Relaxed structures: SnSe2

Sheets with different numbers of (0001) layers were taken from layered SnSe2, stacked as in the bulk. Each sheet stands free in vacuum, and its atoms and in-plane lattice relaxed.

A sheet of SnSe2 (P-3m1), 4 layers, relaxed in PBE+D3(BJ) (VASP):
12
Lattice="3.837 0 0 -1.9185 3.323 0 0 0 34.1133" pbc="T T F"
Se 0 2.215 6.419
Sn 0 0 8.016
Se 1.919 1.108 9.613
Se 0 2.215 12.44
Sn 0 0 14.036
Se 1.919 1.108 15.631
Se 0 2.215 18.482
Sn 0 0 20.078
Se 1.919 1.108 21.674
Se 0 2.215 24.5
Sn 0 0 26.098
Se 1.919 1.108 27.694
